Relaxed structures: AlH3

In strained AlH3, one Al atom in 16 was replaced by Si or Sn. All runs used one cell of 64 atoms, in which the atoms and the lattice normal to the strained plane relaxed.

AlH3 (R-3c), under -1.6% of biaxial strain in the (0001) plane, relaxed in PBE (GPAW):
{"group": "R-3c", "cell": {"a": 4.419, "c": 11.885}, "sites": [["Al", "6b", 0, 0, 0], ["H", "18e", 0, 0.3637, 0.25]]}

Si substituting for Al in AlH3 (R-3c), under -1.6% of biaxial strain in the (0001) plane, 1 in 16, relaxed in PBE (GPAW):
{"group": "R-3", "cell": {"a": 8.839, "c": 24.176}, "sites": [["Al", "3a", 0, 0, 0], ["Al", "6c", 0, 0, 0.2498], ["Al", "9d", 0, 0.5, 0.5], ["Al", "9e", 0, 0.5, 0], ["Al", "18f", 0.0033, 0.4986, 0.749], ["H", "18f", 0, 0.1825, 0.3752], ["H", "18f", 0.0001, 0.3175, 0.125], ["H", "18f", 0.0009, 0.6863, 0.3763], ["H", "18f", 0.0028, 0.8155, 0.1253], ["H", "18f", 0.0121, 0.1646, 0.0413], ["H", "18f", 0.0166, 0.85, 0.792], ["H", "18f", 0.0167, 0.8499, 0.2917], ["H", "18f", 0.0231, 0.159, 0.5391], ["Si", "3b", 0, 0, 0.5]]}

Sn substituting for Al in AlH3 (R-3c), under -1.6% of biaxial strain in the (0001) plane, 1 in 16, relaxed in PBE (GPAW):
{"group": "R-3", "cell": {"a": 8.839, "c": 24.43}, "sites": [["Al", "3a", 0, 0, 0], ["Al", "6c", 0, 0, 0.2498], ["Al", "9d", 0, 0.5, 0.5], ["Al", "9e", 0, 0.5, 0], ["Al", "18f", 0.0094, 0.5039, 0.7475], ["H", "18f", 0.0005, 0.1852, 0.3755], ["H", "18f", 0.0021, 0.1824, 0.8757], ["H", "18f", 0.0042, 0.3171, 0.1257], ["H", "18f", 0.0046, 0.3219, 0.6274], ["H", "18f", 0.0058, 0.1612, 0.041], ["H", "18f", 0.011, 0.1763, 0.5462], ["H", "18f", 0.0187, 0.851, 0.7915], ["H", "18f", 0.0197, 0.8523, 0.2913], ["Sn", "3b", 0, 0, 0.5]]}
